TiTaZrAl5 (P4/mmm)

TiTaZrAl5 was built from TiTaNbAl5 (P4/mmm; itself made from Ti3Al5 by substitution) by replacing Nb by Zr.

Structure relaxed by r2SCAN in the program VASP. Relaxed separately: PBEsol (Quantum ESPRESSO) and the machine-learned potential PET-OMAD-S.

Computing times, on virtual CPUs of a shared Intel Xeon server
Method | k-points | One run
r2SCAN (VASP) | 10×10×5 | not given
r2SCAN (GPAW) | 10×10×5 | 3.5 min on 6 CPUs
PBEsol (Quantum ESPRESSO) | 10×10×5 | not given
rSCAN (GPAW) | 10×10×5 | 9 min on 2 CPUs
PET-OMAD-S | n/a | under 1 s on 1 CPU
One run is the wall time to compute the 8-atom cell from scratch, at fixed geometry with those k-points, plus any analysis of its bands, orbitals and charges, which differs between methods.

The density of states is a broadened average over interpolated bands, and can be 20% or more from the value at the Fermi level itself.

Tetragonal, P4/mmm (No. 123), with a = 3.992 Å, c = 8.398 Å
Al 4i (0, 1/2, 0.245), 1a (0, 0, 0)
Ti 1c (1/2, 1/2, 0)
Zr 1d (1/2, 1/2, 1/2)
Ta 1b (0, 0, 1/2)

At 0 K, PBEsol finds no imaginary vibration at the zone centre.

Property | r2SCAN | PBEsol | PET-OMAD-S
Formation energy (eV/atom) | −0.401 | −0.373 | −0.347
Volume per atom (Å³) | 16.73 | 16.51 | 16.55
Bulk modulus (GPa) | n/a | n/a | 110
Density of states at E_F (states/eV per atom) | 0.38 | 0.39 | n/a
Highest phonon at Γ (cm⁻¹) | n/a | 319 | 314

It has no band gap in r2SCAN, and the states at the Fermi level are mainly Ti d and Ta d.